Computed properties of Mn6Cd2CN (P4/mmm)

Mn6Cd2CN was modelled from Mn6Zn2CN (P4/mmm) by replacing Zn by Hg, then replacing Hg by Cd.

How was it computed?
VASP relaxed the cell in PBE, with PBE PAW potentials (C, N, Mn_pv, Cd), a 520 eV cutoff, Gaussian smearing of 0.1 eV. That geometry also served for the hybrid HSE06 (VASP) and LDA (Quantum ESPRESSO). A copy was also relaxed with the machine-learned potential PET-OMat-S.

Computing times, on virtual CPUs of a shared server
Method | k-points | One run
PBE (VASP) | 8×8×4 | not given
LDA (Quantum ESPRESSO) | 8×8×4 | 3.4 min on 12 CPUs
HSE06 (VASP) | 4×4×2 | not given
PET-OMat-S | n/a | under 1 s on 1 CPU
One run is the wall time to compute the 10-atom cell from scratch, at fixed geometry with those k-points, plus any analysis of its bands, orbitals and charges, which differs between methods.

The density of states is a broadened average over interpolated bands, and can be 20% or more from the value at the Fermi level itself. The formation energy's elemental references include diamond-cubic C and antiferromagnetic fcc Mn. The spins were started parallel, and another order may lie lower.

Where are the atoms?
data_Mn6Cd2CN
_symmetry_space_group_name_H-M 'P4/mmm'
_symmetry_Int_Tables_number 123
_cell_length_a 4.018
_cell_length_b 4.018
_cell_length_c 8.055
_cell_angle_alpha 90
_cell_angle_beta 90
_cell_angle_gamma 90
loop_
_atom_site_label
_atom_site_fract_x
_atom_site_fract_y
_atom_site_fract_z
C1 0 0 0.5
N1 0 0 0
Mn1 0 0 0.2508
Mn2 0 0.5 0
Mn3 0 0.5 0.5
Cd1 0.5 0.5 0.2514

What does the calculation predict?
Property | Method and value
Formation energy (eV/atom) | PBE gives −0.022, PET-OMat-S gives −0.057
Spin moment per atom (μB) | PBE gives 1.82, HSE06 gives 2.19, LDA gives 1.54
Volume per atom (Å³) | PBE gives 13.00, PET-OMat-S gives 12.83
Bulk modulus (GPa) | PET-OMat-S gives 90
Density of states at E_F (states/eV per atom) | PBE gives 0.70, LDA gives 1.08

It has no band gap in PBE, and the states at the Fermi level are mainly Mn d.

What is known of its stability?
At 0 K, PET-OMat-S finds no imaginary vibration in a supercell of 40 atoms.